Crystal record: Ti2TaW3 (P3m1)

The starting structure is that of W (Im-3m), with 1/6 of the W replaced by Ta and 1/3 of the W replaced by Ti in one ordered arrangement.

We optimised the atoms and lattice with plane-wave r2SCAN in VASP, keeping the symmetry. For comparison we relaxed it with PBEsol (VASP) and the machine-learned potential PET-OMAD-S.

Computing times, on virtual CPUs of a shared Intel Xeon server
Method | k-points | One run
r2SCAN (VASP) | 10×10×7 | not given
r2SCAN (GPAW) | 10×10×7 | 2.4 min on 8 CPUs
PBEsol (VASP) | 10×10×7 | not given
PET-OMAD-S | n/a | under 1 s on 1 CPU
One run is the wall time to compute the 6-atom cell from scratch, at fixed geometry with those k-points, plus any analysis of its bands, orbitals and charges, which differs between methods.

The density of states is a broadened average over interpolated bands, and can be 20% or more from the value at the Fermi level itself.

The crystal is trigonal, P3m1 (No. 156), with a = 4.509 Å, c = 5.588 Å. Its sites are Ti 1b (1/3, 2/3, 0.158), 1b (1/3, 2/3, 0.663); Ta 1c (2/3, 1/3, 0.346); W 1a (0, 0, 0.991), 1a (0, 0, 0.494), 1c (2/3, 1/3, 0.847).

At 0 K, PBEsol finds no imaginary vibration at the zone centre.

Property | r2SCAN | PBEsol | PET-OMAD-S
Formation energy (eV/atom) | −0.051 | −0.061 | −0.059
Volume per atom (Å³) | 16.40 | 15.99 | 15.99
Bulk modulus (GPa) | n/a | 225 | 198
Density of states at E_F (states/eV per atom) | 0.96 | 1.07 | n/a
Shear modulus (GPa) | n/a | 80 | 58
Debye temperature from elasticity (K) | n/a | 313 | 269
Highest phonon at Γ (cm⁻¹) | n/a | 292 | 290

It has no band gap in r2SCAN, and the states at the Fermi level are mainly Ti d and W d.